Relaxed structures: Y2Zr2N3

Films of Y2Zr2N3 with (001) faces were cut to different thicknesses. Each has the bulk's composition, and bare surfaces. Indices refer to the conventional cell of the ordered crystal (C2/m). The in-plane lattice was held at the bulk's, and all atoms relaxed.

Y2Zr2N3 (C2/m), relaxed in r2SCAN:
{"group": "C2/m", "cell": {"a": 11.468, "b": 3.4, "c": 5.755, "beta": 105.01}, "sites": [["N", "2a", 0, 0, 0], ["N", "4i", 0.2488, 0.5, 0.2583], ["Y", "4i", 0.12, 0.5, 0.8565], ["Zr", "4i", 0.1406, 0, 0.3516]]}

The (001) surface of Y2Zr2N3 (C2/m), 5.5 Å film, relaxed in r2SCAN:
7
Lattice="3.4002 0 0 -1.7001 5.7319 0 0 0 16.8987" pbc="T T F"
Zr 1.7 3.192 6.616
N 0 1.929 7.055
Y 1.7 0.164 7.577
N 1.7 4.272 8.449
Y 0 2.648 9.322
N 1.7 0.883 9.844
Zr 1.7 5.352 10.283

The (001) surface of Y2Zr2N3 (C2/m), 5.5 Å film, relaxed in PBEsol:
7
Lattice="3.3693 -0.0001 0 -1.6848 5.67 0 0 0 16.8987" pbc="T T F"
Zr 1.685 3.145 6.627
N 0 1.888 7.04
Y 1.685 0.158 7.605
N 1.685 4.226 8.449
Y 0 2.624 9.293
N 1.685 0.894 9.859
Zr 1.685 5.307 10.272

The (001) surface of Y2Zr2N3 (C2/m), 11.1 Å film, relaxed in r2SCAN:
14
Lattice="3.4002 0 0 -1.7001 5.7319 0 0 0 22.4318" pbc="T T F"
Zr 1.7 3.24 6.605
N 0 1.97 7.026
Y 1.7 0.235 7.637
N 1.7 4.321 8.37
Y 0 2.739 9.322
N 1.7 1.051 9.852
Zr 1.7 5.414 10.389
Zr 1.7 1.67 12.042
N 0 0.3 12.58
Y 0 4.345 13.11
N 1.7 2.762 14.062
Y 0 1.117 14.794
N 0 5.113 15.406
Zr 1.7 3.843 15.827

The (001) surface of Y2Zr2N3 (C2/m), 11.1 Å film, relaxed in PBEsol:
14
Lattice="3.3693 -0.0001 0 -1.6848 5.67 0 0 0 22.4318" pbc="T T F"
Zr 1.685 3.179 6.626
N 0 1.921 7.039
Y 1.685 0.212 7.68
N 1.685 4.253 8.39
Y 0 2.697 9.306
N 1.685 1.032 9.872
Zr 1.685 5.346 10.394
Zr 1.685 1.661 12.038
N 0 0.306 12.56
Y 0 4.311 13.125
N 1.685 2.754 14.042
Y 0 1.125 14.752
N 0 5.087 15.393
Zr 1.685 3.828 15.806

The (001) surface of Y2Zr2N3 (C2/m), 16.6 Å film, relaxed in r2SCAN:
21
Lattice="3.4002 0 0 -1.7001 5.7319 0 0 0 27.9648" pbc="T T F"
Zr 1.7 3.255 6.59
N 0 1.983 7.01
Y 1.7 0.246 7.622
N 1.7 4.336 8.355
Y 0 2.753 9.302
N 1.7 1.063 9.838
Zr 1.7 5.435 10.384
Zr 1.7 1.729 12.033
N 0 0.342 12.548
Y 0 4.405 13.183
N 1.7 2.812 13.982
Y 0 1.219 14.782
N 0 5.282 15.417
Zr 1.7 3.895 15.932
Zr 1.7 0.189 17.581
N 1.7 4.561 18.127
Y 0 2.87 18.663
N 1.7 1.288 19.61
Y 1.7 5.377 20.343
N 0 3.641 20.955
Zr 1.7 2.369 21.375

The (001) surface of Y2Zr2N3 (C2/m), 16.6 Å film, relaxed in PBEsol:
21
Lattice="3.3693 -0.0001 0 -1.6848 5.67 0 0 0 27.9648" pbc="T T F"
Zr 1.685 3.182 6.625
N 0 1.921 7.033
Y 1.685 0.211 7.677
N 1.685 4.257 8.389
Y 0 2.696 9.301
N 1.685 1.031 9.869
Zr 1.685 5.353 10.4
Zr 1.685 1.702 12.038
N 0 0.335 12.55
Y 0 4.354 13.207
N 1.685 2.781 13.982
Y 0 1.209 14.758
N 0 5.228 15.415
Zr 1.685 3.861 15.927
Zr 1.685 0.21 17.565
N 1.685 4.532 18.095
Y 0 2.867 18.664
N 1.685 1.306 19.576
Y 1.685 5.352 20.288
N 0 3.642 20.932
Zr 1.685 2.381 21.34
